Relaxed structures: ZrTi3O8

In ZrTi3O8 at 12 GPa, every Ti atom was replaced by Si or Hf. Each began in the structure of ZrTi3O8, and the atoms and the lattice relaxed at 12 GPa within its symmetry.

ZrSi3O8 (P-4m2), at 12 GPa, relaxed in PBE (VASP):
{"group": "P-4m2", "cell": {"a": 3.566, "c": 9.157}, "sites": [["O", "2e", 0, 0, 0.2417], ["O", "2f", 0.5, 0.5, 0.3091], ["O", "2g", 0, 0.5, 0.0867], ["O", "2g", 0, 0.5, 0.4676], ["Si", "1c", 0.5, 0.5, 0.5], ["Si", "2g", 0, 0.5, 0.2783], ["Zr", "1a", 0, 0, 0]]}

ZrHf3O8 (P-4m2), at 12 GPa, relaxed in PBE (VASP):
{"group": "P-4m2", "cell": {"a": 3.959, "c": 10.275}, "sites": [["Hf", "1c", 0.5, 0.5, 0.5], ["Hf", "2g", 0, 0.5, 0.2517], ["O", "2e", 0, 0, 0.2076], ["O", "2f", 0.5, 0.5, 0.2956], ["O", "2g", 0, 0.5, 0.0475], ["O", "2g", 0, 0.5, 0.456], ["Zr", "1a", 0, 0, 0]]}
